Gd2CoAl4Pb2 (I4/mmm)

Gd2CoAl4Pb2 was modelled from Gd2CoAl4Ge2 (I4/mmm) by replacing Ge by Pb.

Structure relaxed by PBEsol in the program VASP. Relaxed separately: the machine-learned potential MACE-MPA-0.

Computing times, on virtual CPUs of a shared Intel Xeon server
Method | k-points | One run
PBEsol (VASP) | 8×8×8 | 11 min on 16 CPUs
MACE-MPA-0 | n/a | under 1 s on 1 CPU
One run is the wall time to compute the 9-atom cell from scratch, at fixed geometry with those k-points, plus any analysis of its bands, orbitals and charges, which differs between methods.

PBEsol: Without U the 4f levels lie too near the Fermi level. The density of states is a broadened average over interpolated bands, and can be 20% or more from the value at the Fermi level itself. The spins were started parallel, and another order may lie lower.

Property | PBEsol | MACE-MPA-0
Formation energy (eV/atom) | −0.460 | −0.417
Spin moment per atom (μB) | 1.55 | n/a
Volume per atom (Å³) | 20.80 | 21.35
Bulk modulus (GPa) | n/a | 76
Density of states at E_F (states/eV per atom) | 0.38 | n/a

It has no band gap in PBEsol, and the states at the Fermi level are mainly Gd f and Co d.

At 0 K, MACE-MPA-0 finds no imaginary vibration in a supercell of 36 atoms.

The crystal is tetragonal (I4/mmm). Its primitive cell in POSCAR format:
Gd2CoAl4Pb2
1.0
0 -4.3097 0
-4.3097 0 0
2.1549 -2.1549 -10.0781
Al Co Pb Gd
4 1 2 2
Direct
0.5626 0.9374 0.8748
0.4374 0.0626 0.1252
0.0626 0.4374 0.8748
0.9374 0.5626 0.1252
0 0 0
0.3314 0.6686 0.3373
0.6686 0.3314 0.6627
0.1743 0.8257 0.6513
0.8257 0.1743 0.3487